B6SbP5 (P31m)

This crystal was derived from BP (P63mc) by replacing 16.7% of the P by Sb in an ordered pattern.

Method
r2SCAN: meta-GGA DFT (our DFT code), gave the structure
HSE06: hybrid DFT (our DFT code), at the r2SCAN geometry
PBEsol: plane-wave DFT (our DFT code), relaxed for itself

Computing times, on virtual CPUs of a shared AMD EPYC server
Method | k-points | One run
r2SCAN (our DFT code) | 5×6×6 | 39 s on 1 CPU
PBEsol (our DFT code) | 5×6×6 | 24 s on 1 CPU
r2SCAN+D3(BJ) (our DFT code) | 5×6×6 | 15 s on 1 CPU
HSE06 (our DFT code) | 3×3×3 | 48 s on 1 CPU
RPA@r2SCAN (VASP) | n/a | not given
One run is the wall time to compute the 12-atom cell from scratch, at fixed geometry with those k-points, plus any analysis of its bands, orbitals and charges, which differs between methods. Semilocal runs correct the energies, forces and stresses of HSE06 (our DFT code) for a coarse k-mesh, and a single run's time leaves them out. The RPA's time for a cell covers about twenty starts of its program, on the primitive cell and several k-meshes, which count as one run.

Spin-orbit coupling is left out of the properties listed below, though the crystal holds Sb. The formation energy's elemental references include orthorhombic P. The HSE06 k-mesh is coarse, which can put its gap about 0.05 eV off.

Properties
Band gap (eV): r2SCAN gives 1.23, HSE06 gives 1.70, PBEsol gives 0.90
Formation energy (eV/atom): r2SCAN gives −0.290, PBEsol gives −0.258
Volume per atom (Å³): r2SCAN gives 12.58, PBEsol gives 12.42
Bulk modulus (GPa): PBEsol gives 157

In r2SCAN the gap is direct in this ordered cell; the valence edge is mainly B p and P p; the conduction edge is mainly B p and P p. The cohesive energies that follow leave out zero-point motion and spin-orbit coupling. Auxiliary-field quantum Monte Carlo (AFQMC, in our DFT code with VASP) gives a cohesive energy of 5.03 ± 0.07 eV/atom at the r2SCAN geometry, while PBEsol gives 5.47, r2SCAN gives 5.00, Hartree-Fock gives 3.12 and the RPA on Hartree-Fock's orbitals gives 4.66.

Stability
At 0 K, r2SCAN finds no imaginary vibration at the zone centre. Its r2SCAN energy of mixing from BP and BSb in the P63mc structure is +51 meV/atom. The RPA's numerical error is about 5 meV per atom in a crystal with a clear gap and 15 in one without, or at times three times that, so it doesn't resolve smaller differences. In RPA@r2SCAN (VASP), at the r2SCAN geometry, this crystal's formation energy from the elements is −0.325 eV/atom, and its energy of mixing from BP and BSb in the P63mc structure is 50.9 meV/atom.

Structure
data_B6SbP5
_symmetry_space_group_name_H-M 'P31m'
_symmetry_Int_Tables_number 157
_cell_length_a 5.667
_cell_length_b 5.667
_cell_length_c 5.427
_cell_angle_alpha 90
_cell_angle_beta 90
_cell_angle_gamma 120
loop_
_atom_site_label
_atom_site_fract_x
_atom_site_fract_y
_atom_site_fract_z
B1 0 0 0.0376
B2 0.3333 0.6667 0.9936
B3 0 0.632 0.4916
Sb1 0 0 0.629
P1 0.3333 0.6667 0.6219
P2 0 0.6596 0.1274